Relaxed structures: CdPo

Films of CdPo with (110) faces were cut to different thicknesses. Each has the bulk's composition, and bare surfaces. The in-plane lattice was held at the bulk's, and all atoms relaxed.

CdPo (F-43m), relaxed in r2SCAN:
{"group": "F-43m", "cell": {"a": 6.753}, "sites": [["Cd", "4a", 0, 0, 0], ["Po", "4c", 0.25, 0.25, 0.25]]}

CdPo (F-43m), relaxed in PBEsol:
{"group": "F-43m", "cell": {"a": 6.687}, "sites": [["Cd", "4a", 0, 0, 0], ["Po", "4c", 0.25, 0.25, 0.25]]}

The (110) surface of CdPo (F-43m), 7.1 Å film, relaxed in r2SCAN:
6
Lattice="6.7532 0 0 0 4.7752 0 0 0 17.7288" pbc="T T F"
Po 5.072 0 6.277
Cd 3.665 2.388 7.037
Cd 6.411 0 8.864
Po 1.438 2.388 8.864
Cd 3.665 2.388 10.691
Po 5.072 0 11.452

The (110) surface of CdPo (F-43m), 7.1 Å film, relaxed in PBEsol:
6
Lattice="6.6875 0 0 0 4.7288 0 0 0 17.7288" pbc="T T F"
Po 5.029 0 6.298
Cd 3.633 2.364 7.066
Cd 6.342 0 8.864
Po 1.412 2.364 8.864
Cd 3.633 2.364 10.663
Po 5.029 0 11.431

The (110) surface of CdPo (F-43m), 9.5 Å film, relaxed in r2SCAN:
8
Lattice="6.7532 0 0 0 4.7752 0 0 0 20.0931" pbc="T T F"
Po 5.03 0 6.203
Cd 3.736 2.388 7.167
Cd 6.589 0 8.625
Po 1.528 2.388 8.998
Po 4.904 0 11.096
Cd 3.212 2.388 11.468
Cd 0.359 0 12.926
Po 1.654 2.388 13.89

The (110) surface of CdPo (F-43m), 9.5 Å film, relaxed in PBEsol:
8
Lattice="6.6875 0 0 0 4.7288 0 0 0 20.0931" pbc="T T F"
Po 4.984 0 6.229
Cd 3.699 2.364 7.201
Cd 6.527 0 8.633
Po 1.509 2.364 9.022
Po 4.853 0 11.071
Cd 3.183 2.364 11.46
Cd 0.355 0 12.892
Po 1.64 2.364 13.864

The (110) surface of CdPo (F-43m), 11.8 Å film, relaxed in r2SCAN:
10
Lattice="6.7532 0 0 0 4.7752 0 0 0 22.4575" pbc="T T F"
Po 5.11 0 6.233
Cd 3.77 2.388 7.096
Cd 6.569 0 8.732
Po 1.531 2.388 8.881
Po 4.982 0 11.229
Cd 3.267 2.388 11.229
Po 1.531 2.388 13.576
Cd 6.569 0 13.725
Cd 3.77 2.388 15.361
Po 5.11 0 16.224

The (110) surface of CdPo (F-43m), 11.8 Å film, relaxed in PBEsol:
10
Lattice="6.6875 0 0 0 4.7288 0 0 0 22.4575" pbc="T T F"
Po 5.065 0 6.272
Cd 3.729 2.364 7.138
Cd 6.503 0 8.753
Po 1.511 2.364 8.911
Po 4.938 0 11.229
Cd 3.243 2.364 11.229
Po 1.511 2.364 13.547
Cd 6.503 0 13.705
Cd 3.729 2.364 15.319
Po 5.065 0 16.185

The (110) surface of CdPo (F-43m), 14.2 Å film, relaxed in r2SCAN:
12
Lattice="6.7532 0 0 0 4.7752 0 0 0 24.8219" pbc="T T F"
Po 5.089 0 6.193
Cd 3.778 2.388 7.125
Cd 6.623 0 8.637
Po 1.56 2.388 8.943
Po 4.984 0 11.119
Cd 3.291 2.388 11.336
Cd 6.668 0 13.486
Po 1.607 2.388 13.703
Po 4.936 0 15.879
Cd 3.247 2.388 16.185
Cd 0.402 0 17.696
Po 1.712 2.388 18.629

The (110) surface of CdPo (F-43m), 14.2 Å film, relaxed in PBEsol:
12
Lattice="6.6875 0 0 0 4.7288 0 0 0 24.8219" pbc="T T F"
Po 5.036 0 6.246
Cd 3.735 2.364 7.186
Cd 6.559 0 8.666
Po 1.538 2.364 8.994
Po 4.941 0 11.125
Cd 3.269 2.364 11.354
Cd 6.612 0 13.468
Po 1.598 2.364 13.697
Po 4.882 0 15.828
Cd 3.215 2.364 16.156
Cd 0.392 0 17.636
Po 1.692 2.364 18.576
